Crystal record: TbMn6P4 (P-6m2)

The starting structure is that of ScRh6P4 (P-6), with Sc replaced by Tb, and Rh replaced by Mn.

Method
VASP relaxed the atoms and the lattice in PBE, with PBE PAW potentials (P, Mn_pv, Tb_3), a 520 eV cutoff, Gaussian smearing of 0.1 eV and 5×5×8 k-points along the computed cell's own vectors. The spins are collinear and spin–orbit coupling is left out, so no moment has an orbital part. An atom's moment is the part within a sphere round it, so the atoms' moments needn't add up to the cell's. In a test, such moments on V to Ni lay typically 0.2 to 0.4 μB from measured ordered moments. In a test, a search of spin orders like the one below ended with antiparallel spins for three in four known antiferromagnets, and with parallel ones for seven in eight ferromagnets.

Computing times, on virtual CPUs of a shared server
Method | k-points | Work | Runs | Total CPU time
PBE (VASP) | 5×5×8 | 1 cell of 11 atoms, relaxed | 7 | 15 h
A total includes any relaxation, mostly from another method's geometry, and further runs for band edges, spin states, other properties or references, whose cells and meshes can differ.

The 4f electrons of Tb are frozen in the core, as in Tb³⁺, so no computed moment includes theirs. By Hund's rules the free ion has 9 μB, from spin and orbit together, and a crystal's field can lower that. The PBE formation energy is against the pure elements, each relaxed by the same method, and has no fitted corrections. In a test on known compounds, such values lay typically 0.05 eV per atom from measured enthalpies, and over 0.18 in one case of ten. It doesn't show whether the crystal is stable against other compounds.

Structure
The crystal is hexagonal (P-6m2). Its 11-atom cell in JSON:
{"lattice_angstrom": [[6.8524, 0.0, 0.0], [-3.4262, 5.9344, 0.0], [0.0, 0.0, 3.4199]], "species": ["P", "P", "P", "P", "Mn", "Mn", "Mn", "Mn", "Mn", "Mn", "Tb"], "fractional": [[0.6667, 0.3333, 0.0], [0.1872, 0.3744, 0.5], [0.1872, 0.8128, 0.5], [0.6256, 0.8128, 0.5], [0.465, 0.93, 0.0], [0.465, 0.535, 0.0], [0.07, 0.535, 0.0], [0.795, 0.5899, 0.5], [0.795, 0.205, 0.5], [0.4101, 0.205, 0.5], [0.0, 0.0, 0.0]]}

Spin moments in μB, without the 4f electrons of Tb, in the same order of atoms:
PBE: −0.07 −0.07 −0.07 −0.07 1.90 1.90 1.90 0.93 0.93 0.93 −0.12

Results
Property | Method and value
Net spin moment of the 11-atom cell, without the 4f electrons of Tb | PBE gives 8.14 μB
Formation energy | PBE gives −0.702 eV/atom
Volume | PBE gives 12.64 Å³ per atom

In PBE the state given has parallel spins, and no gap or one of under 0.1 eV. Its spins started with sizes of 4 μB on Mn. The crystal was first relaxed from a start with parallel spins, and two other patterns of signs were then tried at that geometry. The first state is the one given. The nearest other had antiparallel spins that cancel, and lay 5 meV per atom of Mn above it. So small a difference leaves the true order open. The relaxation kept the symmetry of the atoms and their starting spins. Any distortions of under 0.02 Å were then averaged out. The crystal started in the space group P-6 and ended in P-6m2.